Crystal record: Hf4GeC2S (P-6m2)

The starting structure is a calculated one from the Open Quantum Materials Database.

The geometry is from r2SCAN (our DFT code, 500 eV cutoff) under symmetry constraints. Values from PBEsol (our DFT code) follow a separate relaxation.

Computing times, on virtual CPUs of a shared AMD EPYC server
Method | k-points | One run
r2SCAN (our DFT code) | 14×14×3 | 80 s on 1 CPU
PBEsol (our DFT code) | 14×14×3 | 51 s on 1 CPU
r2SCAN+rVV10 (VASP) | 14×14×3 | not given
rMS-RPBEl (VASP) | 14×14×3 | not given
HSE06 (our DFT code) | 11×11×3 | 49 s on 8 CPUs
HSEsol (our DFT code) | 11×11×3 | 46 s on 8 CPUs
One run is the wall time to compute the 8-atom cell from scratch, at fixed geometry with those k-points, plus any analysis of its bands, orbitals and charges, which differs between methods.

The formation energy's elemental references include diamond-cubic C and the S8 molecule. The resistivity is only the part that phonons cause in a perfect, ordered crystal, by the Boltzmann equation with harmonic phonons and no thermal expansion. In tests, half of 74 compounds measured 1.1 to 2 times r2SCAN's value, or 1.2 to 2.1 times PBEsol's, in part from their defects. A quarter measured more, carbides often several times as much, and a few about a third less than was computed. Spin-orbit coupling is left out, and can matter with Hf: in tests with Ta, W, Re, Ir and Pt, leaving it out put the resistivity 4 to 36% low. The mean over directions is the inverse of the mean conductivity, and is near a polycrystal's value.

The crystal is hexagonal (P-6m2). Its primitive cell in POSCAR format:
Hf4GeC2S
1.0
3.3367 0 0
-1.6684 2.8897 0
0 0 12.7436
C S Ge Hf
2 1 1 4
Direct
0.6667 0.3333 0.262
0.6667 0.3333 0.738
0.3333 0.6667 0.5
0 0 0
0 0 0.3578
0 0 0.6422
0.3333 0.6667 0.1653
0.3333 0.6667 0.8347

At 0 K, r2SCAN finds no imaginary vibration in a supercell of 400 atoms.

Property | Method and value
Formation energy (eV/atom) | r2SCAN gives −1.213, PBEsol gives −1.164
Volume per atom (Å³) | r2SCAN gives 15.36, PBEsol gives 15.01
Resistivity from phonons at 300 K (mean over directions), in μΩ cm | r2SCAN gives 41.6, PBEsol gives 32.2
Bulk modulus (GPa) | PBEsol gives 174

It has no band gap in r2SCAN, and the states at the Fermi level are mainly Hf d. It has none in HSE06 or HSEsol either.